Relaxed structures: CoFe

Films of CoFe with (010) faces were cut to different thicknesses. Each has the bulk's composition, and bare surfaces. Indices refer to the conventional cell of the ordered crystal (Cmmm). On the cubic axes of the simpler crystal in which Fe and Co aren't told apart, (010) is of the type {110}. The in-plane lattice was held at the bulk's, and all atoms relaxed.

The (010) surface of CoFe (Cmmm), 4.0 Å film, spin-polarized, relaxed in PBEsol (GPAW):
4
Lattice="3.9563 0 0 0 2.7891 0 0 0 14.9926" pbc="T T F"
Fe 0 1.395 6.472
Co 1.978 0 6.578
Co 1.978 1.395 8.415
Fe 0 0 8.52

The (010) surface of CoFe (Cmmm), 8.0 Å film, spin-polarized, relaxed in PBEsol (GPAW):
8
Lattice="3.9563 0 0 0 2.7891 0 0 0 18.9779" pbc="T T F"
Fe 0 1.395 6.426
Co 1.978 0 6.59
Fe 0 0 8.478
Co 1.978 1.395 8.482
Co 1.978 0 10.496
Fe 0 1.395 10.5
Co 1.978 1.395 12.388
Fe 0 0 12.552

The (010) surface of CoFe (Cmmm), 12.0 Å film, spin-polarized, relaxed in PBEsol (GPAW):
12
Lattice="3.9563 0 0 0 2.7891 0 0 0 22.9632" pbc="T T F"
Fe 0 1.395 6.429
Co 1.978 0 6.587
Fe 0 0 8.465
Co 1.978 1.395 8.488
Co 1.978 0 10.488
Fe 0 1.395 10.474
Fe 0 0 12.489
Co 1.978 1.395 12.476
Co 1.978 0 14.475
Fe 0 1.395 14.499
Co 1.978 1.395 16.376
Fe 0 0 16.534

The (010) surface of CoFe (Cmmm), 15.9 Å film, spin-polarized, relaxed in PBEsol (GPAW):
16
Lattice="3.9563 0 0 0 2.7891 0 0 0 26.9484" pbc="T T F"
Fe 0 1.395 6.42
Co 1.978 0 6.579
Fe 0 0 8.455
Co 1.978 1.395 8.48
Co 1.978 0 10.482
Fe 0 1.395 10.467
Fe 0 0 12.475
Co 1.978 1.395 12.477
Co 1.978 0 14.471
Fe 0 1.395 14.474
Fe 0 0 16.482
Co 1.978 1.395 16.467
Co 1.978 0 18.469
Fe 0 1.395 18.493
Co 1.978 1.395 20.369
Fe 0 0 20.528
